Relaxed structures: FeI2

One point defect at a time was put into FeI2: Fe vacancy; I vacancy; H interstitial. The perfect cell has 24 atoms. Its lattice was held, and the atoms relaxed.

A neutral H interstitial in FeI2 (P-3m1), 24-atom cell, spin-polarized, relaxed in rev-vdW-DF2 (VASP):
25
Lattice="7.9204 0 0 -3.9602 6.8593 0 0 0 13.2572" pbc="T T T"
Fe -1.776 3.482 0.01
I 3.936 2.207 1.493
I -0.007 2.211 1.644
I 1.968 5.643 1.604
I -1.992 5.65 1.644
H 2.904 1.613 3.463
I 6.025 1.125 4.892
I 2.12 1.16 4.914
I 0.074 4.551 4.905
I 4.044 4.56 4.893
Fe -1.9 3.411 6.723
Fe 2.063 4.072 6.656
Fe 3.337 6.436 6.659
Fe 0.654 6.511 6.657
I 0.122 2.215 8.036
I -1.922 5.759 8.037
I 4.024 2.258 8.109
I 2.023 5.674 8.765
I -0.046 4.48 11.474
I 1.976 1.074 11.635
I 5.913 1.109 11.705
I 3.974 4.467 11.705
Fe 1.767 3.444 13.225
Fe -0.036 6.569 13.224
Fe 3.962 6.794 13.177
